Relaxed structures: Cu2InAlO4

A uniaxial stress strained Cu2InAlO4 along [010]. Positive strain is tensile. Indices refer to the conventional cell of the ordered crystal (C2/m). On the hexagonal axes of the simpler crystal in which Al and In aren't told apart, [010] is of the type <11-20>. The atoms and the rest of the lattice relaxed, so that the only stress is the imposed one.

Cu2InAlO4 (C2/m), relaxed in LDA (VASP):
{"group": "C2/m", "cell": {"a": 11.41, "b": 3.023, "c": 5.378, "beta": 98.24}, "sites": [["Al", "2b", 0, 0.5, 0], ["Cu", "4i", 0.248, 0, 0.2088], ["In", "2c", 0, 0, 0.5], ["O", "4i", 0.0871, 0, 0.1677], ["O", "4i", 0.0907, 0.5, 0.7316]]}

Cu2InAlO4 (C2/m), -1.6% uniaxial strain along [010], relaxed in LDA (VASP):
{"group": "C2/m", "cell": {"a": 11.441, "b": 2.974, "c": 5.401, "beta": 98.22}, "sites": [["Al", "2b", 0, 0.5, 0], ["Cu", "4i", 0.2476, 0, 0.2087], ["In", "2c", 0, 0, 0.5], ["O", "4i", 0.087, 0, 0.1684], ["O", "4i", 0.0916, 0.5, 0.7329]]}

Cu2InAlO4 (C2/m), -0.8% uniaxial strain along [010], relaxed in LDA (VASP):
{"group": "C2/m", "cell": {"a": 11.426, "b": 2.998, "c": 5.39, "beta": 98.23}, "sites": [["Al", "2b", 0, 0.5, 0], ["Cu", "4i", 0.2478, 0, 0.2088], ["In", "2c", 0, 0, 0.5], ["O", "4i", 0.087, 0, 0.1681], ["O", "4i", 0.0911, 0.5, 0.7323]]}

Cu2InAlO4 (C2/m), +0.8% uniaxial strain along [010], relaxed in LDA (VASP):
{"group": "C2/m", "cell": {"a": 11.395, "b": 3.047, "c": 5.367, "beta": 98.26}, "sites": [["Al", "2b", 0, 0.5, 0], ["Cu", "4i", 0.2482, 0, 0.2091], ["In", "2c", 0, 0, 0.5], ["O", "4i", 0.0871, 0, 0.1675], ["O", "4i", 0.0903, 0.5, 0.731]]}

Cu2InAlO4 (C2/m), +1.6% uniaxial strain along [010], relaxed in LDA (VASP):
{"group": "C2/m", "cell": {"a": 11.381, "b": 3.071, "c": 5.356, "beta": 98.27}, "sites": [["Al", "2b", 0, 0.5, 0], ["Cu", "4i", 0.2484, 0, 0.2092], ["In", "2c", 0, 0, 0.5], ["O", "4i", 0.0872, 0, 0.1673], ["O", "4i", 0.0899, 0.5, 0.7304]]}

Cu2InAlO4 (C2/m), +1.6% uniaxial strain along [010], other dimensions held, relaxed in LDA (VASP):
{"group": "C2/m", "cell": {"a": 11.41, "b": 3.071, "c": 5.379, "beta": 98.24}, "sites": [["Al", "2b", 0, 0.5, 0], ["Cu", "4i", 0.2484, 0, 0.2081], ["In", "2c", 0, 0, 0.5], ["O", "4i", 0.0872, 0, 0.1673], ["O", "4i", 0.0899, 0.5, 0.7306]]}
